Relaxed structures: Pt4Cu

In Pt4Cu, every Pt atom was replaced by Li, Zn or Pd. Each began in the structure of Pt4Cu, and the atoms and the lattice relaxed within its symmetry.

Pt4Cu (I4/mmm), relaxed in AM05 (SIESTA):
{"group": "I4/mmm", "cell": {"a": 2.735, "c": 18.936}, "sites": [["Cu", "2a", 0, 0, 0], ["Pt", "4e", 0, 0, 0.1979], ["Pt", "4e", 0, 0, 0.4066]]}

Li4Cu (I4/mmm), relaxed in PBEsol (our DFT code):
{"group": "I4/mmm", "cell": {"a": 2.813, "c": 20.675}, "sites": [["Cu", "2a", 0, 0, 0], ["Li", "4e", 0, 0, 0.1929], ["Li", "4e", 0, 0, 0.4207]]}

Li4Cu (I4/mmm), relaxed in BEEF-vdW (VASP):
{"group": "I4/mmm", "cell": {"a": 2.889, "c": 20.052}, "sites": [["Cu", "2a", 0, 0, 0], ["Li", "4e", 0, 0, 0.1935], ["Li", "4e", 0, 0, 0.4184]]}

Li4Cu (I4/mmm), relaxed in r2SCAN+SOC (our DFT code):
{"group": "I4/mmm", "cell": {"a": 2.843, "c": 20.913}, "sites": [["Cu", "2a", 0, 0, 0], ["Li", "4e", 0, 0, 0.1926], ["Li", "4e", 0, 0, 0.4218]]}

Li4Cu (I4/mmm), relaxed in HSE06 (our DFT code):
{"group": "I4/mmm", "cell": {"a": 2.828, "c": 21.375}, "sites": [["Cu", "2a", 0, 0, 0], ["Li", "4e", 0, 0, 0.194], ["Li", "4e", 0, 0, 0.418]]}

Li4Cu (I4/mmm), relaxed in AM05 (SIESTA):
{"group": "I4/mmm", "cell": {"a": 2.803, "c": 20.687}, "sites": [["Cu", "2a", 0, 0, 0], ["Li", "4e", 0, 0, 0.1932], ["Li", "4e", 0, 0, 0.4191]]}

Zn4Cu (I4/mmm), relaxed in PBEsol (our DFT code):
{"group": "I4/mmm", "cell": {"a": 2.682, "c": 18.461}, "sites": [["Cu", "2a", 0, 0, 0], ["Zn", "4e", 0, 0, 0.1983], ["Zn", "4e", 0, 0, 0.4056]]}

Zn4Cu (I4/mmm), relaxed in BEEF-vdW (VASP):
{"group": "I4/mmm", "cell": {"a": 2.792, "c": 18.86}, "sites": [["Cu", "2a", 0, 0, 0], ["Zn", "4e", 0, 0, 0.198], ["Zn", "4e", 0, 0, 0.4066]]}

Zn4Cu (I4/mmm), relaxed in r2SCAN+SOC (our DFT code):
{"group": "I4/mmm", "cell": {"a": 2.698, "c": 18.433}, "sites": [["Cu", "2a", 0, 0, 0], ["Zn", "4e", 0, 0, 0.1983], ["Zn", "4e", 0, 0, 0.4056]]}

Zn4Cu (I4/mmm), relaxed in HSE06 (our DFT code):
{"group": "I4/mmm", "cell": {"a": 2.732, "c": 18.994}, "sites": [["Cu", "2a", 0, 0, 0], ["Zn", "4e", 0, 0, 0.1983], ["Zn", "4e", 0, 0, 0.4063]]}

Zn4Cu (I4/mmm), relaxed in AM05 (SIESTA):
{"group": "I4/mmm", "cell": {"a": 2.659, "c": 18.357}, "sites": [["Cu", "2a", 0, 0, 0], ["Zn", "4e", 0, 0, 0.1985], ["Zn", "4e", 0, 0, 0.4045]]}

Pd4Cu (I4/mmm), relaxed in BEEF-vdW (VASP):
{"group": "I4/mmm", "cell": {"a": 2.797, "c": 19.316}, "sites": [["Cu", "2a", 0, 0, 0], ["Pd", "4e", 0, 0, 0.1976], ["Pd", "4e", 0, 0, 0.4074]]}

Pd4Cu (I4/mmm), relaxed in r2SCAN+SOC (our DFT code):
{"group": "I4/mmm", "cell": {"a": 2.745, "c": 18.921}, "sites": [["Cu", "2a", 0, 0, 0], ["Pd", "4e", 0, 0, 0.1975], ["Pd", "4e", 0, 0, 0.4077]]}

Pd4Cu (I4/mmm), relaxed in AM05 (SIESTA):
{"group": "I4/mmm", "cell": {"a": 2.723, "c": 18.609}, "sites": [["Cu", "2a", 0, 0, 0], ["Pd", "4e", 0, 0, 0.1977], ["Pd", "4e", 0, 0, 0.4069]]}

Zn4Cu (I4/mmm), held on the lattice of Pt4Cu, relaxed in r2SCAN (our DFT code):
{"group": "I4/mmm", "cell": {"a": 2.755, "c": 19.178}, "sites": [["Cu", "2a", 0, 0, 0], ["Zn", "4e", 0, 0, 0.1979], ["Zn", "4e", 0, 0, 0.4071]]}

Zn4Cu (I4/mmm), held on the lattice of Pt4Cu, relaxed in PBEsol (our DFT code):
{"group": "I4/mmm", "cell": {"a": 2.743, "c": 19.027}, "sites": [["Cu", "2a", 0, 0, 0], ["Zn", "4e", 0, 0, 0.1978], ["Zn", "4e", 0, 0, 0.4072]]}

Zn4Cu (I4/mmm), held on the lattice of Pt4Cu, relaxed in BEEF-vdW (VASP):
{"group": "I4/mmm", "cell": {"a": 2.795, "c": 19.48}, "sites": [["Cu", "2a", 0, 0, 0], ["Zn", "4e", 0, 0, 0.1978], ["Zn", "4e", 0, 0, 0.407]]}

Zn4Cu (I4/mmm), held on the lattice of Pt4Cu, relaxed in r2SCAN+SOC (our DFT code):
{"group": "I4/mmm", "cell": {"a": 2.759, "c": 19.118}, "sites": [["Cu", "2a", 0, 0, 0], ["Zn", "4e", 0, 0, 0.1979], ["Zn", "4e", 0, 0, 0.4071]]}

Zn4Cu (I4/mmm), held on the lattice of Pt4Cu, relaxed in HSE06 (our DFT code):
{"group": "I4/mmm", "cell": {"a": 2.752, "c": 19.166}, "sites": [["Cu", "2a", 0, 0, 0], ["Zn", "4e", 0, 0, 0.1982], ["Zn", "4e", 0, 0, 0.4066]]}

Zn4Cu (I4/mmm), held on the lattice of Pt4Cu, relaxed in AM05 (SIESTA):
{"group": "I4/mmm", "cell": {"a": 2.735, "c": 18.939}, "sites": [["Cu", "2a", 0, 0, 0], ["Zn", "4e", 0, 0, 0.1982], ["Zn", "4e", 0, 0, 0.4058]]}
